Relaxed structures: CaCl2

The outermost plane of Cl on both faces of a (101) film of CaCl2 was replaced by F, Br or I. The film has 24 atoms in its cell. They relaxed, at the in-plane lattice that an earlier step gave it.

A (101) film of CaCl2, about 14 Å thick, relaxed in PBEsol:
24
Lattice="6.3438 0 0 0 7.5726 0 0 0 25.4953" pbc="T T F"
Cl 5.117 0.033 6.55
Cl 4.398 3.82 6.55
Ca 6.132 2.178 7.662
Ca 3.383 5.964 7.662
Cl 1.96 0.634 8.504
Cl 1.212 4.42 8.504
Cl 5.172 2.293 10.134
Cl 4.344 6.08 10.134
Ca 3.085 0.766 10.993
Ca 0.087 4.552 10.993
Cl 2.046 3.019 12.051
Cl 1.126 6.805 12.051
Cl 4.297 0.7 13.444
Cl 5.218 4.486 13.444
Ca 3.259 2.953 14.503
Ca 6.257 6.739 14.503
Cl 1.172 1.425 15.362
Cl 2 5.212 15.362
Cl 4.384 3.084 16.991
Cl 5.132 6.871 16.991
Ca 0.212 1.541 17.833
Ca 2.96 5.327 17.833
Cl 1.226 3.685 18.945
Cl 1.945 7.472 18.945

A (101) film of CaCl2, about 14 Å thick, with F for the outermost Cl, relaxed in PBEsol:
24
Lattice="6.3438 0 0 0 7.5726 0 0 0 25.397" pbc="T T F"
F 4.909 0.247 7.177
F 4.606 4.033 7.177
Ca 5.736 2.213 7.722
Ca 3.779 5.999 7.722
Cl 1.925 0.562 8.391
Cl 1.247 4.348 8.391
Cl 5.218 2.241 10.276
Cl 4.298 6.028 10.276
Ca 2.985 0.778 10.924
Ca 0.187 4.564 10.924
Cl 2.159 3.098 11.993
Cl 1.013 6.885 11.993
Cl 4.185 0.62 13.404
Cl 5.331 4.406 13.404
Ca 3.359 2.941 14.473
Ca 6.157 6.727 14.473
Cl 1.126 1.477 15.121
Cl 2.046 5.264 15.121
Cl 4.419 3.157 17.006
Cl 5.097 6.943 17.006
Ca 0.607 1.506 17.675
Ca 2.564 5.292 17.675
F 1.435 3.471 18.22
F 1.737 7.258 18.22

A (101) film of CaCl2, about 14 Å thick, with Br for the outermost Cl, relaxed in PBEsol:
24
Lattice="6.3438 0 0 0 7.5726 0 0 0 25.397" pbc="T T F"
Br 4.189 3.65 6.358
Br 5.327 7.437 6.358
Ca 6.208 2.18 7.606
Ca 3.307 5.967 7.606
Cl 2.062 0.707 8.45
Cl 1.109 4.494 8.45
Cl 5.24 2.227 10.09
Cl 4.275 6.013 10.09
Ca 3.118 0.749 10.959
Ca 0.053 4.535 10.959
Cl 2.085 3.04 11.961
Cl 1.087 6.827 11.961
Cl 4.259 0.678 13.436
Cl 5.257 4.464 13.436
Ca 3.225 2.969 14.438
Ca 6.29 6.756 14.438
Cl 1.104 1.492 15.307
Cl 2.068 5.278 15.307
Cl 4.281 3.011 16.947
Cl 5.234 6.797 16.947
Ca 0.135 1.538 17.791
Ca 3.036 5.325 17.791
Br 2.155 0.068 19.039
Br 1.017 3.855 19.039

A (101) film of CaCl2, about 14 Å thick, with I for the outermost Cl, relaxed in PBEsol:
24
Lattice="6.3438 0 0 0 7.5726 0 0 0 25.397" pbc="T T F"
I 3.915 3.465 6.116
I 5.6 7.252 6.116
Ca 6.318 2.231 7.551
Ca 3.198 6.018 7.551
Cl 2.114 0.766 8.485
Cl 1.058 4.552 8.485
Cl 5.261 2.205 10.022
Cl 4.255 5.991 10.022
Ca 3.169 0.729 10.974
Ca 0.003 4.515 10.974
Cl 2.066 3.016 11.943
Cl 1.106 6.802 11.943
Cl 4.278 0.703 13.454
Cl 5.238 4.489 13.454
Ca 3.175 2.99 14.423
Ca 6.341 6.776 14.423
Cl 1.083 1.513 15.375
Cl 2.089 5.3 15.375
Cl 4.23 2.953 16.912
Cl 5.286 6.739 16.912
Ca 0.026 1.487 17.846
Ca 3.146 5.274 17.846
I 2.429 0.253 19.281
I 0.743 4.04 19.281
